Cubic PbHfSe3 from first principles

PbHfSe3 was derived from PbHfO3 (Pm-3m) by replacing O by Se.

HSE06: hybrid DFT (VASP), gave the structure
r2SCAN: meta-GGA DFT (VASP), relaxed for itself
SevenNet-0: machine-learned potential, relaxed for itself
MS2: meta-GGA DFT (GPAW), relaxed for itself

Computing times, on virtual CPUs of a shared Intel Xeon server
Method | k-points | One run
HSE06 (VASP) | 5×5×5 | not given
r2SCAN (VASP) | 5×5×5 | not given
MS2 (GPAW) | 5×5×5 | 1.8 min on 2 CPUs
r2SCAN50 (VASP) | 3×3×3 | not given
SevenNet-0 | n/a | under 1 s on 1 CPU
One run is the wall time to compute the 5-atom cell from scratch, at fixed geometry with those k-points, plus any analysis of its bands, orbitals and charges, which differs between methods. Semilocal runs correct the energies, forces and stresses of HSE06 (VASP) and r2SCAN50 (VASP) for a coarse k-mesh, and a single run's time leaves them out.

A machine-learned potential finds that this structure, once disturbed, distorts and gains at least 245 meV per atom. Spin-orbit coupling is left out of the properties listed below, though the crystal holds Pb.

The crystal is cubic (Pm-3m). Its primitive cell in extended XYZ format, in Å:
5
Lattice="5.1569 0 0 0 5.1569 0 0 0 5.1569" pbc="T T T"
Se 0 2.578 2.578
Se 2.578 0 2.578
Se 2.578 2.578 0
Hf 2.578 2.578 2.578
Pb 0 0 0

Hf has 6 Se at 2.58 Å.

At 0 K, PBEsol in the program VASP finds it unstable, with imaginary vibration at the zone centre (down to 91i cm⁻¹).

Property | Method and value
Band gap (eV) | HSE06 gives 0.66, r2SCAN gives 0.39, MS2 gives 0.21
Formation energy (eV/atom) | HSE06 gives −0.823, r2SCAN gives −0.874, SevenNet-0 gives −0.799, MS2 gives −0.676
Volume per atom (Å³) | HSE06 gives 27.43, r2SCAN gives 27.62, SevenNet-0 gives 27.92, MS2 gives 27.33
Bulk modulus (GPa) | SevenNet-0 gives 75
Harmonic-mean electron mass (m_e) | HSE06 gives 0.213, r2SCAN gives 0.221
Shear modulus (GPa) | SevenNet-0 gives 17
Debye temperature from elasticity (K) | SevenNet-0 gives 169
Highest TO phonon at Γ (cm⁻¹) | SevenNet-0 gives 203

r2SCAN50 typically makes a semiconductor's gap 2.2 eV too wide. The hybrid r2SCAN50 in the program VASP disagrees on the band gap, giving 2.87 eV.